Relaxed structures: PtSi

The outermost plane of Si on both faces of a (100) film of PtSi was replaced by Al or Ge. The film has 12 atoms in its cell. They relaxed, at the in-plane lattice that an earlier step gave it.

A (100) film of PtSi, about 8 Å thick, relaxed in PBEsol (VASP):
12
Lattice="3.6077 0 0 0 5.913 0 0 0 20.5663" pbc="T T F"
Si 2.706 3.521 6.625
Pt 2.706 1.268 7.521
Pt 0.902 4.81 7.459
Si 0.902 2.493 8.392
Si 2.706 5.455 9.258
Pt 0.902 4.09 10.226
Pt 2.706 1.823 10.341
Si 0.902 0.458 11.308
Si 2.706 3.42 12.175
Pt 0.902 4.645 13.045
Pt 2.706 1.103 13.107
Si 0.902 2.392 13.941

A (100) film of PtSi, about 8 Å thick, with Al for the outermost Si, relaxed in PBEsol (VASP):
12
Lattice="3.6077 0 0 0 5.913 0 0 0 20.3168" pbc="T T F"
Al 2.706 3.607 6.45
Pt 2.706 1.278 7.417
Pt 0.902 4.917 7.431
Si 0.902 2.544 8.222
Si 2.706 5.441 9.159
Pt 0.902 4.084 10.118
Pt 2.706 1.829 10.198
Si 0.902 0.472 11.158
Si 2.706 3.369 12.095
Pt 2.706 0.996 12.886
Pt 0.902 4.635 12.899
Al 0.902 2.306 13.867

A (100) film of PtSi, about 8 Å thick, with Ge for the outermost Si, relaxed in PBEsol (VASP):
12
Lattice="3.6077 0 0 0 5.913 0 0 0 20.3168" pbc="T T F"
Ge 2.706 3.576 6.309
Pt 2.706 1.282 7.415
Pt 0.902 4.92 7.39
Si 0.902 2.57 8.225
Si 2.706 5.448 9.129
Pt 0.902 4.079 10.125
Pt 2.706 1.834 10.192
Si 0.902 0.465 11.188
Si 2.706 3.343 12.092
Pt 2.706 0.993 12.927
Pt 0.902 4.631 12.902
Ge 0.902 2.337 14.008
